PdFe2Te4 (C2/m)

This crystal was derived from PdTi2Te4 (C2/m) by replacing Ti by Fe.

The geometry is from PBEsol (VASP, 500 eV cutoff) under symmetry constraints. Single-point runs followed with the hybrid HSE06 (VASP). Values from the machine-learned potential PET-OMat-S and r2SCAN (VASP) follow a separate relaxation.

Computing times, on virtual CPUs of a shared Intel Xeon server
Method | k-points | One run
PBEsol (VASP) | 9×6×9 | not given
r2SCAN (VASP) | 9×6×9 | not given
rMS-RPBEl (VASP) | 9×6×9 | not given
HSE06 (VASP) | 5×3×5 | not given
PET-OMat-S | n/a | under 1 s on 1 CPU
PBEsol+DMFT (w2dynamics) | 10×6×10 | 15 min on 8 CPUs
One run is the wall time to compute the 7-atom cell from scratch, at fixed geometry with those k-points, plus any analysis of its bands, orbitals and charges, which differs between methods. DMFT's k-points and times are for primitive cells, which can have fewer atoms, and one run covers its bands and all the iterations of its loop.

The density of states is a broadened average over interpolated bands, and can be 20% or more from the value at the Fermi level itself. Bulk PdFe2Te4 was computed with parallel spins. At its relaxed geometry under PBEsol, the lower of two antiparallel starts ends about 20 meV per magnetic atom higher, and no other order was tried.

The crystal is monoclinic (C2/m). Its primitive cell in POSCAR format:
PdFe2Te4
1.0
0 3.88 0
-2.949 0 5.7752
6.5145 -1.94 -0.1766
Fe Pd Te
2 1 4
Direct
0.2518 0.285 0.5036
0.7482 0.715 0.4964
0 0 0
0.1221 0.4751 0.2443
0.8779 0.5249 0.7557
0.3532 0.015 0.7065
0.6468 0.985 0.2935

At 0 K, PET-OMat-S finds no imaginary vibration in a supercell of 28 atoms.

Property | Method and value
Formation energy (eV/atom) | PBEsol gives −0.165, PET-OMat-S gives −0.123
Spin moment per atom (μB) | PBEsol gives 0.32, HSE06 gives 0.77, r2SCAN gives 0.74
Volume per atom (Å³) | PBEsol gives 20.56, PET-OMat-S gives 21.96
Bulk modulus (GPa) | PET-OMat-S gives 52
Density of states at E_F (states/eV per atom) | PBEsol gives 0.71, r2SCAN gives 0.62

It has no band gap in PBEsol, and the states at the Fermi level are mainly Fe d. Dynamical mean-field theory (PBEsol+DMFT in w2dynamics; U = 6.6 eV and J = 0.82 eV on Fe d; U = 5.1 eV and J = 0.7 eV on Pd d; a static U of 2 eV on Te p) describes the paramagnet at 600 K. Such results depend on U and J, and some true Mott insulators stay metals. The paramagnet is a Fermi liquid. It has a mass enhancement of 1.8 and unscreened d moments of up to 0.8 μB.